Relaxed structures: Ta2NbN3

One point defect at a time was put into Ta2NbN3: Nb vacancy; Ta-on-Nb antisite. The perfect cell has 30 atoms. Its lattice was held, and the atoms relaxed.

Ta2NbN3 (Amm2), relaxed in r2SCAN (VASP):
{"group": "Amm2", "cell": {"a": 2.885, "b": 2.945, "c": 15.303}, "sites": [["N", "2b", 0.5, 0, 0.1124], ["N", "2b", 0.5, 0, 0.4431], ["N", "2b", 0.5, 0, 0.7779], ["Nb", "2a", 0, 0, 0.9996], ["Ta", "2a", 0, 0, 0.3336], ["Ta", "2a", 0, 0, 0.6668]]}

A neutral Nb vacancy in Ta2NbN3 (Amm2), 30-atom cell, relaxed in r2SCAN (VASP):
29
Lattice="5.7702 2.9447 0 2.8851 -5.8894 0 -2.8851 -1.4724 -7.6513" pbc="T T T"
Nb 1.568 -4.409 -7.632
Nb -1.568 -1.48 -7.632
Nb 4.349 -1.506 -7.606
Nb 1.421 -1.438 -7.606
N 0 -2.945 -6.795
N 0.077 -5.785 -6.737
N 2.834 -2.858 -6.742
N -0.077 -0.105 -6.737
N 2.936 -0.086 -6.742
Ta 4.331 -2.93 -5.155
Ta 1.439 -0.014 -5.155
Ta 1.443 -5.889 -5.103
Ta 1.441 -2.925 -5.101
Ta 4.329 -0.019 -5.101
N 2.891 -4.407 -4.273
N 2.879 1.462 -4.273
N 0.002 -1.479 -4.239
N 2.885 -1.472 -4.234
N 5.768 -1.466 -4.239
Ta 4.328 -4.417 -2.591
Ta 1.446 -4.459 -2.539
Ta 1.442 -1.474 -2.55
Ta 4.328 -1.471 -2.55
Ta 4.324 1.514 -2.539
N 5.735 -2.944 -1.826
N 0.035 0 -1.826
N 2.899 -2.958 -1.706
N 2.871 0.013 -1.706
N 5.77 0 -1.693

A neutral Nb vacancy in Ta2NbN3 (Amm2), 30-atom cell, relaxed in PBEsol (VASP):
29
Lattice="5.7364 2.9288 0 2.8682 -5.8576 0 -2.8682 -1.4644 -7.6088" pbc="T T T"
Nb 1.557 -4.384 -7.591
Nb -1.557 -1.474 -7.591
Nb 4.324 -1.503 -7.569
Nb 1.413 -1.426 -7.569
N 0 -2.929 -6.763
N 0.079 -5.748 -6.703
N 2.816 -2.839 -6.71
N -0.079 -0.109 -6.703
N 2.92 -0.089 -6.71
Ta 1.434 -5.858 -5.071
Ta 1.431 -2.909 -5.073
Ta 4.306 -2.921 -5.13
Ta 1.431 -0.008 -5.13
Ta 4.305 -0.02 -5.073
N 2.871 -4.383 -4.244
N 0.002 -1.47 -4.216
N 2.868 -1.464 -4.212
N 5.735 -1.459 -4.216
N 2.865 1.454 -4.244
Ta 4.302 -4.393 -2.575
Ta 1.437 -4.432 -2.517
Ta 1.435 -1.466 -2.537
Ta 4.302 -1.463 -2.537
Ta 4.299 1.503 -2.517
N 5.699 -2.928 -1.813
N 0.037 -0.001 -1.813
N 2.884 -2.939 -1.692
N 2.852 0.01 -1.692
N 5.736 0 -1.684

A neutral Ta-on-Nb antisite in Ta2NbN3 (Amm2), 30-atom cell, relaxed in r2SCAN (VASP):
30
Lattice="5.7702 2.9447 0 2.8851 -5.8894 0 -2.8851 -1.4724 -7.6513" pbc="T T T"
Nb 1.437 -4.418 -7.645
Ta 4.328 -4.417 -7.644
Nb -1.437 -1.472 -7.645
Nb 1.444 -1.474 -7.648
Nb 4.326 -1.471 -7.648
N -0.006 -5.9 -6.786
N 2.891 -5.879 -6.786
N 2.89 -2.955 -6.786
N 0 -2.945 -6.779
N 2.88 0.011 -6.786
Ta 1.443 -5.889 -5.105
Ta 1.443 -2.946 -5.106
Ta 4.328 -2.947 -5.102
Ta 1.442 0.002 -5.102
Ta 4.327 0.001 -5.106
N 2.884 -4.418 -4.25
N 0 -1.472 -4.253
N 2.885 -1.472 -4.253
N 5.771 -1.473 -4.253
N 2.886 1.473 -4.25
Ta 1.443 -4.414 -2.552
Ta 4.328 -4.417 -2.55
Ta 1.442 -1.471 -2.553
Ta 4.328 -1.473 -2.553
Ta 4.328 1.469 -2.552
N 2.881 -5.889 -1.708
N 2.884 -2.944 -1.721
N 5.775 -2.945 -1.708
N 2.886 -0.001 -1.721
N 5.77 0 -1.722

A neutral Ta-on-Nb antisite in Ta2NbN3 (Amm2), 30-atom cell, relaxed in PBEsol (VASP):
30
Lattice="5.7364 2.9288 0 2.8682 -5.8576 0 -2.8682 -1.4644 -7.6088" pbc="T T T"
Nb 1.429 -4.394 -7.603
Ta 4.302 -4.393 -7.603
Nb -1.429 -1.464 -7.603
Nb 1.436 -1.466 -7.606
Nb 4.301 -1.462 -7.606
N -0.005 -5.866 -6.752
N 2.873 -5.849 -6.752
N 2.872 -2.937 -6.751
N 2.865 0.009 -6.751
N 0 -2.929 -6.746
Ta 1.434 -5.858 -5.077
Ta 1.435 -2.93 -5.077
Ta 4.302 -2.93 -5.074
Ta 1.434 0.002 -5.074
Ta 4.302 0.001 -5.077
N 2.868 -4.394 -4.227
N 0 -1.464 -4.228
N 2.868 -1.464 -4.229
N 5.737 -1.465 -4.228
N 2.869 1.465 -4.227
Ta 1.434 -4.39 -2.537
Ta 4.302 -4.393 -2.535
Ta 1.434 -1.463 -2.537
Ta 4.303 -1.465 -2.537
Ta 4.302 1.461 -2.537
N 2.865 -5.858 -1.696
N 2.867 -2.928 -1.707
N 5.74 -2.929 -1.696
N 2.869 -0.001 -1.707
N 5.736 0 -1.708
